Relaxed structures: Nb3As

The amount of Ge in Nb3As was varied, by putting it in place of one As atom in cells of 32 and 16 atoms. In each cell the atoms and the lattice relaxed.

Nb3As (Pm-3n), relaxed in r2SCAN (VASP):
{"group": "Pm-3n", "cell": {"a": 5.123}, "sites": [["As", "2a", 0, 0, 0], ["Nb", "6c", 0, 0.5, 0.25]]}

Ge substituting for As in Nb3As (Pm-3n), 12.5% Ge, relaxed in r2SCAN (VASP):
{"group": "Im-3", "cell": {"a": 10.252}, "sites": [["As", "6b", 0, 0, 0.5], ["As", "8c", 0.25, 0.25, 0.25], ["Ge", "2a", 0, 0, 0], ["Nb", "24g", 0, 0.1249, 0.2503], ["Nb", "24g", 0, 0.3748, 0.2496]]}

Ge substituting for As in Nb3As (Pm-3n), 12.5% Ge, relaxed in PBEsol (VASP):
{"group": "Im-3", "cell": {"a": 10.171}, "sites": [["As", "6b", 0, 0, 0.5], ["As", "8c", 0.25, 0.25, 0.25], ["Ge", "2a", 0, 0, 0], ["Nb", "24g", 0, 0.1249, 0.2505], ["Nb", "24g", 0, 0.3748, 0.2494]]}

Ge substituting for As in Nb3As (Pm-3n), 25% Ge, relaxed in r2SCAN (VASP):
{"group": "Fm-3", "cell": {"a": 10.257}, "sites": [["As", "4b", 0, 0, 0.5], ["As", "8c", 0.25, 0.25, 0.25], ["Ge", "4a", 0, 0, 0], ["Nb", "48h", 0, 0.125, 0.25]]}

Ge substituting for As in Nb3As (Pm-3n), 25% Ge, relaxed in PBEsol (VASP):
{"group": "Fm-3", "cell": {"a": 10.174}, "sites": [["As", "4b", 0, 0, 0.5], ["As", "8c", 0.25, 0.25, 0.25], ["Ge", "4a", 0, 0, 0], ["Nb", "48h", 0, 0.125, 0.2501]]}
